Relaxed structures: KNi2Se2

Films of KNi2Se2 with (100) faces were cut to different thicknesses. Each has the bulk's composition, and bare surfaces. The in-plane lattice was held at the bulk's, and all atoms relaxed.

The (100) surface of KNi2Se2 (I4/mmm), 3.9 Å film, relaxed in PBEsol (VASP):
10
Lattice="12.8093 0 0 0 3.8757 0 0 0 14.9378" pbc="T T F"
Se 2.55 1.938 5.953
Se 10.259 1.938 5.953
Ni 3.279 0 6.765
Ni 9.53 0 6.765
K 0 0 7.225
K 6.405 1.938 7.712
Ni 3.125 1.938 8.172
Ni 9.684 1.938 8.172
Se 3.855 0 8.985
Se 8.955 0 8.985

The (100) surface of KNi2Se2 (I4/mmm), 5.8 Å film, relaxed in PBEsol (VASP):
15
Lattice="12.8093 0 0 0 3.8757 0 0 0 16.8756" pbc="T T F"
Se 2.263 1.938 6.259
K 6.405 1.938 6.26
Se 10.546 1.938 6.259
Ni 3.07 0 6.953
Ni 9.739 0 6.953
K 0 0 8.438
Se 4.798 0 8.438
Se 8.011 0 8.438
Ni 3.448 1.938 8.438
Ni 9.362 1.938 8.438
Ni 3.07 0 9.923
Ni 9.739 0 9.923
Se 2.263 1.938 10.616
K 6.405 1.938 10.616
Se 10.546 1.938 10.616

The (100) surface of KNi2Se2 (I4/mmm), 7.8 Å film, relaxed in PBEsol (VASP):
20
Lattice="12.8093 0 0 0 3.8757 0 0 0 18.8133" pbc="T T F"
Se 2.989 1.938 6.285
Se 9.82 1.938 6.285
K 6.405 1.938 6.57
K 0 0 7.204
Ni 3.414 0 7.311
Ni 9.396 0 7.311
Ni 3.685 1.938 8.807
Ni 9.124 1.938 8.807
Se 4.921 0 9.042
Se 7.889 0 9.042
Se 1.484 1.938 9.772
Se 11.325 1.938 9.772
Ni 2.719 0 10.006
Ni 10.09 0 10.006
Ni 2.991 1.938 11.502
Ni 9.818 1.938 11.502
K 6.405 1.938 11.609
K 0 0 12.243
Se 3.416 0 12.528
Se 9.394 0 12.528
